Relaxed structures: GaAs

In GaAs, one Ga atom in 16 was replaced by Mo, W or Ir. All runs used one cell of 32 atoms, in which the atoms and the lattice relaxed.

Mo substituting for Ga in GaAs (F-43m), 1 in 16, spin-polarized, relaxed in r2SCAN (VASP):
{"group": "I-43m", "cell": {"a": 11.35}, "sites": [["As", "8c", 0.1245, 0.1245, 0.1245], ["As", "24g", 0.1248, 0.1248, 0.625], ["Ga", "6b", 0, 0, 0.5], ["Ga", "24g", 0.0002, 0.2508, 0.7492], ["Mo", "2a", 0, 0, 0]]}

Mo substituting for Ga in GaAs (F-43m), 1 in 16, spin-polarized, relaxed in PBEsol (VASP):
{"group": "I-43m", "cell": {"a": 11.332}, "sites": [["As", "8c", 0.1236, 0.1236, 0.1236], ["As", "24g", 0.1248, 0.1248, 0.625], ["Ga", "6b", 0, 0, 0.5], ["Ga", "24g", 0.0002, 0.2506, 0.7494], ["Mo", "2a", 0, 0, 0]]}

W substituting for Ga in GaAs (F-43m), 1 in 16, spin-polarized, relaxed in r2SCAN (VASP):
{"group": "I-43m", "cell": {"a": 11.353}, "sites": [["As", "8c", 0.1241, 0.1241, 0.1241], ["As", "24g", 0.1248, 0.1248, 0.6249], ["Ga", "6b", 0, 0, 0.5], ["Ga", "24g", 0.0004, 0.2509, 0.7491], ["W", "2a", 0, 0, 0]]}

W substituting for Ga in GaAs (F-43m), 1 in 16, spin-polarized, relaxed in PBEsol (VASP):
{"group": "I-43m", "cell": {"a": 11.337}, "sites": [["As", "8c", 0.1235, 0.1235, 0.1235], ["As", "24g", 0.1249, 0.1249, 0.6249], ["Ga", "6b", 0, 0, 0.5], ["Ga", "24g", 0.0005, 0.2508, 0.7492], ["W", "2a", 0, 0, 0]]}

Ir substituting for Ga in GaAs (F-43m), 1 in 16, spin-polarized, relaxed in r2SCAN (VASP):
{"group": "I-43m", "cell": {"a": 11.327}, "sites": [["As", "8c", 0.1221, 0.1221, 0.1221], ["As", "24g", 0.1251, 0.1251, 0.6253], ["Ga", "6b", 0, 0, 0.5], ["Ga", "24g", 0.0001, 0.2494, 0.7506], ["Ir", "2a", 0, 0, 0]]}

Ir substituting for Ga in GaAs (F-43m), 1 in 16, spin-polarized, relaxed in PBEsol (VASP) (doubtful):
{"group": "I-43m", "cell": {"a": 11.316}, "sites": [["As", "8c", 0.1209, 0.1209, 0.1209], ["As", "24g", 0.1251, 0.1251, 0.6254], ["Ga", "6b", 0, 0, 0.5], ["Ga", "24g", 0, 0.2492, 0.7508], ["Ir", "2a", 0, 0, 0]]}
